Orthorhombic NaAgIn2Se4 from first principles

NaAgIn2Se4 was derived from NaAgIn2Te4 (I-4) by replacing Te by Se, then rearranging the Na and In atoms into a pattern of space group Ama2.

How was it computed?
The geometry is from PBEsol (VASP, 450 eV cutoff) under symmetry constraints. Single-point runs followed with the hybrid HSE06 (VASP). Values from the machine-learned potential PET-MAD-S 1.6 follow a separate relaxation.

Computing times, on virtual CPUs of a shared AMD EPYC server
Method | k-points | One run
PBEsol (VASP) | 4×4×3 | 3.4 min on 4 CPUs
r2SCAN (VASP) | 4×4×3 | 6.4 min on 4 CPUs
MS0 (VASP) | 4×4×3 | 5 min on 4 CPUs
r2SCANh (VASP) | 2×2×2 | 4.7 min on 16 CPUs
HSE06 (VASP) | 2×2×2 | 4.8 min on 16 CPUs
PET-MAD-S 1.6 | n/a | under 1 s on 1 CPU
One run is the wall time to compute the 16-atom cell from scratch, at fixed geometry with those k-points, plus any analysis of its bands, orbitals and charges, which differs between methods.

A machine-learned potential finds that this structure, once disturbed, distorts and gains at least 5 meV per atom.

Where are the atoms?
The crystal is orthorhombic (Ama2). Its primitive cell in extended XYZ format, in Å:
16
Lattice="-3.1233 3.1233 6.0532 3.1233 -3.1233 6.0532 6.0611 6.0611 0" pbc="T T T"
Na 0 0 12.017
Na 3.031 3.031 12.017
In 3.031 3.031 6.046
In 0 0 6.046
In 0.219 2.811 3.003
In 5.842 3.25 3.003
Ag 3.046 -0.015 3.049
Ag 3.015 6.077 3.049
Se 7.518 4.558 4.526
Se 1.528 4.488 4.526
Se 1.609 1.421 1.497
Se 4.474 4.618 7.709
Se 4.533 1.573 4.526
Se -1.457 1.503 4.526
Se 1.587 1.443 7.709
Se 4.452 4.64 1.497

What is known of its stability?
At 0 K, PET-MAD-S 1.6 finds a vibration that is very soft or unstable. In PBEsol another ordering, of space group C2, lies 64 meV/atom lower.

What does the calculation predict?
Property | PBEsol | HSE06 | PET-MAD-S 1.6
Band gap (eV) | 0.00 | 0.45 | n/a
Formation energy (eV/atom) | −0.493 | n/a | −0.689
Volume per atom (Å³) | 28.65 | n/a | 29.14

It has no band gap in PBEsol.